Relaxed structures: PdSi

Superlattices of PdSi and CoSi were built with (100) interfaces. Each has n planes of Pd and then n of Co, and n was varied. Each stands free: its atoms and lattice relaxed, so the two kinds of layer share one in-plane lattice. The two pure crystals are given unstrained, in the same structure.

PdSi (Pnma), relaxed in SOGGA (VASP):
{"group": "Pnma", "cell": {"a": 5.523, "b": 3.43, "c": 6.065}, "sites": [["Pd", "4c", 0.0064, 0.25, 0.8115], ["Si", "4c", 0.1747, 0.25, 0.4261]]}

PdSi (Pnma), relaxed in HSE12 (our DFT code):
{"group": "Pnma", "cell": {"a": 5.559, "b": 3.439, "c": 6.09}, "sites": [["Pd", "4c", 0.0031, 0.25, 0.8098], ["Si", "4c", 0.1763, 0.25, 0.4265]]}

CoPdSi2 (P21/m), 1 + 1 superlattice, relaxed in r2SCAN (our DFT code):
{"group": "P2_1/m", "cell": {"a": 5.317, "b": 3.333, "c": 5.912, "beta": 90.82}, "sites": [["Co", "2e", 0.4943, 0.75, 0.6958], ["Pd", "2e", 0.003, 0.25, 0.1994], ["Si", "2e", 0.214, 0.25, 0.5756], ["Si", "2e", 0.3444, 0.75, 0.0763]]}

CoPdSi2 (P21/m), 1 + 1 superlattice, relaxed in PBEsol (our DFT code):
{"group": "P2_1/m", "cell": {"a": 5.352, "b": 3.264, "c": 5.919, "beta": 90.91}, "sites": [["Co", "2e", 0.4941, 0.75, 0.6946], ["Pd", "2e", 0.0038, 0.25, 0.1971], ["Si", "2e", 0.2121, 0.25, 0.5728], ["Si", "2e", 0.3416, 0.75, 0.0755]]}

CoPdSi2 (P21/m), 1 + 1 superlattice, relaxed in SOGGA (VASP):
{"group": "P2_1/m", "cell": {"a": 5.353, "b": 3.227, "c": 5.925, "beta": 90.95}, "sites": [["Co", "2e", 0.4936, 0.75, 0.6939], ["Pd", "2e", 0.0044, 0.25, 0.1961], ["Si", "2e", 0.2104, 0.25, 0.5708], ["Si", "2e", 0.3414, 0.75, 0.0745]]}

CoPdSi2 (P21/m), 1 + 1 superlattice, relaxed in HSE06 (our DFT code):
{"group": "P2_1/m", "cell": {"a": 5.269, "b": 3.336, "c": 5.88, "beta": 90.83}, "sites": [["Co", "2e", 0.494, 0.75, 0.6952], ["Pd", "2e", 0.003, 0.25, 0.2001], ["Si", "2e", 0.2152, 0.25, 0.5756], ["Si", "2e", 0.3457, 0.75, 0.078]]}

CoPdSi2 (P21/m), 1 + 1 superlattice, relaxed in HSE12 (our DFT code):
{"group": "P2_1/m", "cell": {"a": 5.263, "b": 3.32, "c": 5.875, "beta": 90.81}, "sites": [["Co", "2e", 0.4943, 0.75, 0.6949], ["Pd", "2e", 0.0026, 0.25, 0.2004], ["Si", "2e", 0.2152, 0.25, 0.5749], ["Si", "2e", 0.3461, 0.75, 0.0775]]}

CoPdSi2 (Pmn21), 2 + 2 superlattice, relaxed in r2SCAN (our DFT code):
{"group": "Pmn2_1", "cell": {"a": 3.222, "b": 10.834, "c": 5.993}, "sites": [["Co", "2a", 0, 0.3811, 0.8048], ["Co", "2a", 0, 0.615, 0.7032], ["Pd", "2a", 0, 0.133, 0.6912], ["Pd", "2a", 0, 0.8648, 0.8007], ["Si", "2a", 0, 0.0353, 0.0621], ["Si", "2a", 0, 0.3085, 0.4317], ["Si", "2a", 0, 0.5302, 0.0766], ["Si", "2a", 0, 0.7578, 0.4297]]}

CoPdSi2 (Pmn21), 2 + 2 superlattice, relaxed in PBEsol (our DFT code):
{"group": "Pmn2_1", "cell": {"a": 3.186, "b": 10.847, "c": 5.981}, "sites": [["Co", "2a", 0, 0.3807, 0.8059], ["Co", "2a", 0, 0.6149, 0.7022], ["Pd", "2a", 0, 0.1322, 0.6898], ["Pd", "2a", 0, 0.864, 0.8017], ["Si", "2a", 0, 0.0352, 0.0607], ["Si", "2a", 0, 0.3073, 0.4322], ["Si", "2a", 0, 0.529, 0.0775], ["Si", "2a", 0, 0.7583, 0.43]]}

CoPdSi2 (Pmn21), 2 + 2 superlattice, relaxed in SOGGA (VASP):
{"group": "Pmn2_1", "cell": {"a": 3.153, "b": 10.838, "c": 5.983}, "sites": [["Co", "2a", 0, 0.3803, 0.8064], ["Co", "2a", 0, 0.6149, 0.7014], ["Pd", "2a", 0, 0.1316, 0.6889], ["Pd", "2a", 0, 0.8636, 0.8025], ["Si", "2a", 0, 0.0358, 0.0591], ["Si", "2a", 0, 0.3072, 0.4334], ["Si", "2a", 0, 0.5288, 0.0769], ["Si", "2a", 0, 0.7593, 0.4313]]}

CoPdSi2 (Pmn21), 2 + 2 superlattice, relaxed in HSE06 (our DFT code):
{"group": "Pmn2_1", "cell": {"a": 3.177, "b": 10.867, "c": 5.971}, "sites": [["Co", "2a", 0, 0.3821, 0.8043], ["Co", "2a", 0, 0.6147, 0.7021], ["Pd", "2a", 0, 0.1346, 0.6924], ["Pd", "2a", 0, 0.8637, 0.8008], ["Si", "2a", 0, 0.0336, 0.0612], ["Si", "2a", 0, 0.309, 0.4315], ["Si", "2a", 0, 0.5299, 0.0759], ["Si", "2a", 0, 0.7569, 0.4317]]}

CoPdSi2 (Pmn21), 2 + 2 superlattice, relaxed in HSE12 (our DFT code):
{"group": "Pmn2_1", "cell": {"a": 3.167, "b": 10.852, "c": 5.958}, "sites": [["Co", "2a", 0, 0.3824, 0.804], ["Co", "2a", 0, 0.6146, 0.7019], ["Pd", "2a", 0, 0.135, 0.6929], ["Pd", "2a", 0, 0.8635, 0.8008], ["Si", "2a", 0, 0.0332, 0.0613], ["Si", "2a", 0, 0.3095, 0.4314], ["Si", "2a", 0, 0.5301, 0.0755], ["Si", "2a", 0, 0.7567, 0.4322]]}

CoSi (Pnma), relaxed in r2SCAN (our DFT code):
{"group": "Pnma", "cell": {"a": 5.249, "b": 2.892, "c": 5.981}, "sites": [["Co", "4c", 0.0031, 0.25, 0.8004], ["Si", "4c", 0.1878, 0.25, 0.4412]]}

CoSi (Pnma), relaxed in SOGGA (VASP):
{"group": "Pnma", "cell": {"a": 5.32, "b": 2.818, "c": 5.943}, "sites": [["Co", "4c", 0.0045, 0.25, 0.8037], ["Si", "4c", 0.189, 0.25, 0.4435]]}

CoSi (Pnma), relaxed in HSE06 (our DFT code):
{"group": "Pnma", "cell": {"a": 5.232, "b": 2.836, "c": 6.004}, "sites": [["Co", "4c", 0.0016, 0.25, 0.7976], ["Si", "4c", 0.1905, 0.25, 0.4429]]}

CoSi (Pnma), relaxed in HSE12 (our DFT code):
{"group": "Pnma", "cell": {"a": 5.219, "b": 2.818, "c": 6.003}, "sites": [["Co", "4c", 0.0013, 0.25, 0.7967], ["Si", "4c", 0.191, 0.25, 0.4434]]}
